Relaxed structures: Cs2BaThS4

One point defect at a time was put into Cs2BaThS4: Cs vacancy (site 1 of 2); Ba vacancy; S-on-Th antisite. The perfect cell has 32 atoms. Its lattice was held, and the atoms relaxed.

Cs2BaThS4 (P2/m), relaxed in r2SCAN+D4:
{"group": "P2/m", "cell": {"a": 7.758, "b": 4.373, "c": 8.431, "beta": 107.44}, "sites": [["Ba", "1f", 0, 0.5, 0.5], ["Cs", "1a", 0, 0, 0], ["Cs", "1e", 0.5, 0.5, 0], ["S", "2m", 0.2677, 0, 0.6922], ["S", "2n", 0.2964, 0.5, 0.3125], ["Th", "1g", 0.5, 0, 0.5]]}

A neutral Cs vacancy (site 1 of 2) in Cs2BaThS4 (P2/m), 32-atom cell, spin-polarized, relaxed in r2SCAN:
{"group": "C2/m", "cell": {"a": 15.571, "b": 17.55, "c": 9.626, "beta": 123.01}, "sites": [["Ba", "8j", 0.2484, 0.1246, 0.4968], ["Cs", "2b", 0, 0.5, 0], ["Cs", "4g", 0, 0.2394, 0], ["Cs", "8j", 0.244, 0.122, 0.0004], ["S", "4i", 0.2085, 0.5, 0.6851], ["S", "4i", 0.2128, 0, 0.6916], ["S", "8j", 0.0077, 0.3748, 0.3122], ["S", "8j", 0.0093, 0.1265, 0.3208], ["S", "8j", 0.2132, 0.2495, 0.6933], ["Th", "2c", 0, 0, 0.5], ["Th", "2d", 0, 0.5, 0.5], ["Th", "4h", 0, 0.25, 0.5]]}

A neutral Cs vacancy (site 1 of 2) in Cs2BaThS4 (P2/m), 32-atom cell, spin-polarized, relaxed in PBEsol:
{"group": "C2/m", "cell": {"a": 15.373, "b": 17.347, "c": 9.457, "beta": 123.11}, "sites": [["Ba", "8j", 0.2483, 0.1247, 0.4966], ["Cs", "2b", 0, 0.5, 0], ["Cs", "4g", 0, 0.2397, 0], ["Cs", "8j", 0.2441, 0.1221, 0.0004], ["S", "4i", 0.2094, 0.5, 0.6864], ["S", "4i", 0.2138, 0, 0.6929], ["S", "8j", 0.0077, 0.3749, 0.3115], ["S", "8j", 0.0092, 0.1265, 0.3201], ["S", "8j", 0.2142, 0.2494, 0.6948], ["Th", "2c", 0, 0, 0.5], ["Th", "2d", 0, 0.5, 0.5], ["Th", "4h", 0, 0.2503, 0.5]]}

A neutral Cs vacancy (site 1 of 2) in Cs2BaThS4 (P2/m), 32-atom cell, spin-polarized, relaxed in r2SCAN+D4:
{"group": "C2/m", "cell": {"a": 15.516, "b": 17.491, "c": 9.595, "beta": 123.04}, "sites": [["Ba", "8j", 0.2484, 0.1246, 0.4966], ["Cs", "2b", 0, 0.5, 0], ["Cs", "4g", 0, 0.2397, 0], ["Cs", "8j", 0.2441, 0.122, 0.0004], ["S", "4i", 0.2091, 0.5, 0.6861], ["S", "4i", 0.2134, 0, 0.6924], ["S", "8j", 0.0077, 0.3748, 0.3116], ["S", "8j", 0.0092, 0.1265, 0.3199], ["S", "8j", 0.2138, 0.2494, 0.6942], ["Th", "2c", 0, 0, 0.5], ["Th", "2d", 0, 0.5, 0.5], ["Th", "4h", 0, 0.25, 0.5]]}

A neutral Ba vacancy in Cs2BaThS4 (P2/m), 32-atom cell, spin-polarized, relaxed in r2SCAN:
{"group": "C2/m", "cell": {"a": 15.571, "b": 17.55, "c": 9.626, "beta": 123.01}, "sites": [["Ba", "2c", 0, 0, 0.5], ["Ba", "4h", 0, 0.2565, 0.5], ["Cs", "2a", 0, 0, 0], ["Cs", "2b", 0, 0.5, 0], ["Cs", "4g", 0, 0.2462, 0], ["Cs", "8j", 0.2388, 0.3784, 0.9841], ["S", "4i", 0.2402, 0, 0.6884], ["S", "4i", 0.2468, 0.5, 0.6829], ["S", "8j", 0.035, 0.1267, 0.3086], ["S", "8j", 0.0422, 0.3728, 0.3012], ["S", "8j", 0.2419, 0.251, 0.6866], ["Th", "8j", 0.2472, 0.1245, 0.5003]]}

A neutral Ba vacancy in Cs2BaThS4 (P2/m), 32-atom cell, spin-polarized, relaxed in PBEsol:
{"group": "C2/m", "cell": {"a": 15.373, "b": 17.347, "c": 9.457, "beta": 123.11}, "sites": [["Ba", "2c", 0, 0, 0.5], ["Ba", "4h", 0, 0.257, 0.5], ["Cs", "2a", 0, 0, 0], ["Cs", "2b", 0, 0.5, 0], ["Cs", "4g", 0, 0.2443, 0], ["Cs", "8j", 0.2374, 0.3784, 0.9827], ["S", "4i", 0.2408, 0, 0.6901], ["S", "4i", 0.248, 0.5, 0.6844], ["S", "8j", 0.0343, 0.1265, 0.3091], ["S", "8j", 0.0412, 0.371, 0.2968], ["S", "8j", 0.2416, 0.2517, 0.6869], ["Th", "8j", 0.2486, 0.1246, 0.5022]]}

A neutral Ba vacancy in Cs2BaThS4 (P2/m), 32-atom cell, spin-polarized, relaxed in r2SCAN+D4:
{"group": "C2/m", "cell": {"a": 15.516, "b": 17.491, "c": 9.595, "beta": 123.04}, "sites": [["Ba", "2c", 0, 0, 0.5], ["Ba", "4h", 0, 0.2563, 0.5], ["Cs", "2a", 0, 0, 0], ["Cs", "2b", 0, 0.5, 0], ["Cs", "4g", 0, 0.2468, 0], ["Cs", "8j", 0.2393, 0.3783, 0.9848], ["S", "4i", 0.2404, 0, 0.6889], ["S", "4i", 0.2457, 0.5, 0.6828], ["S", "8j", 0.0345, 0.1266, 0.3074], ["S", "8j", 0.0415, 0.3733, 0.3015], ["S", "8j", 0.242, 0.2508, 0.6874], ["Th", "8j", 0.2474, 0.1245, 0.5002]]}

A neutral S-on-Th antisite in Cs2BaThS4 (P2/m), 32-atom cell, relaxed in r2SCAN:
32
Lattice="5.2378 0 8.0758 -7.7856 8.7752 -0.0053 -7.7856 -8.7752 -0.0053" pbc="T T T"
Cs -7.826 -8.423 0.016
Cs -11.771 2.169 0.011
Cs -8.045 0.017 0.067
S -6.425 -6.13 2.294
S -2.754 -4.423 2.411
S -6.263 -2.094 2.49
S -2.846 -0.02 2.478
S -6.323 2.193 2.467
S -2.893 4.386 2.503
S -6.057 6.739 2.641
S -11.013 -0.235 2.669
S -4.821 7.971 3.818
Th -5.115 -4.449 3.985
Ba -8.908 -2.329 4.014
Th -5.147 -0.063 3.991
Th -5.134 4.139 3.987
Ba -1.289 -2.146 4.147
Ba -1.125 2.079 4.068
Ba -9.115 2.222 4.127
S -4.108 6.698 5.337
S -4.111 -2.124 5.492
S -7.495 -0.039 5.545
S -7.368 4.365 5.522
S -7.471 -4.403 5.612
S -4.064 2.2 5.56
S -3.848 -6.112 5.731
S -0.407 -0.07 6.079
Cs -2.451 -4.032 8.006
Cs -6.394 -2.305 7.954
Cs 1.354 -2.155 8.048
Cs 1.424 2.071 7.954
Cs -2.481 4.237 8.017

A neutral S-on-Th antisite in Cs2BaThS4 (P2/m), 32-atom cell, relaxed in PBEsol:
32
Lattice="5.1661 0 7.9213 -7.6867 8.6733 -0.0003 -7.6867 -8.6733 -0.0003" pbc="T T T"
Cs -7.719 -8.333 0.016
Cs -11.618 2.146 0.019
Cs -7.92 0.004 0.063
S -6.351 -6.067 2.239
S -2.721 -4.371 2.36
S -6.187 -2.081 2.449
S -2.806 -0.02 2.418
S -6.244 2.166 2.425
S -2.85 4.349 2.447
S -10.857 -0.217 2.613
S -6.002 6.642 2.582
S -4.768 7.888 3.759
Th -5.055 -4.385 3.913
Th -5.084 -0.049 3.924
Th -5.075 4.116 3.922
Ba -8.808 -2.29 3.95
Ba -1.121 2.068 3.975
Ba -1.275 -2.126 4.053
Ba -9.001 2.193 4.052
S -4.053 6.599 5.274
S -4.053 -2.104 5.402
S -7.297 4.313 5.439
S -7.382 -4.351 5.518
S -7.403 -0.037 5.458
S -4.01 2.17 5.465
S -3.8 -6.054 5.636
S -0.395 -0.064 5.954
Cs -6.323 -2.268 7.815
Cs 1.404 2.052 7.804
Cs -2.438 -3.997 7.863
Cs 1.324 -2.132 7.898
Cs -2.454 4.172 7.869

A neutral S-on-Th antisite in Cs2BaThS4 (P2/m), 32-atom cell, relaxed in r2SCAN+D4:
32
Lattice="5.2226 0 8.0495 -7.7582 8.7457 -0.0084 -7.7582 -8.7457 -0.0084" pbc="T T T"
Cs -7.798 -8.41 0.01
Cs -11.723 2.156 0.005
Cs -8.026 0.018 0.072
S -6.398 -6.125 2.28
S -2.738 -4.408 2.395
S -6.3 2.189 2.449
S -6.242 -2.089 2.472
S -2.83 -0.023 2.462
S -2.875 4.371 2.484
S -6.042 6.729 2.627
S -10.97 -0.221 2.651
S -4.808 7.964 3.804
Th -5.096 -4.439 3.967
Ba -8.88 -2.318 3.996
Th -5.126 -0.061 3.975
Th -5.114 4.134 3.97
Ba -1.279 -2.142 4.132
Ba -1.117 2.069 4.053
Ba -9.08 2.208 4.105
S -4.095 6.689 5.322
S -4.093 -2.12 5.476
S -7.469 -0.04 5.53
S -4.043 2.196 5.542
S -7.343 4.347 5.507
S -7.447 -4.388 5.594
S -3.836 -6.109 5.707
S -0.401 -0.073 6.063
Cs -6.371 -2.294 7.929
Cs 1.424 2.062 7.929
Cs -2.442 -4.026 7.977
Cs 1.357 -2.152 8.02
Cs -2.472 4.24 7.989
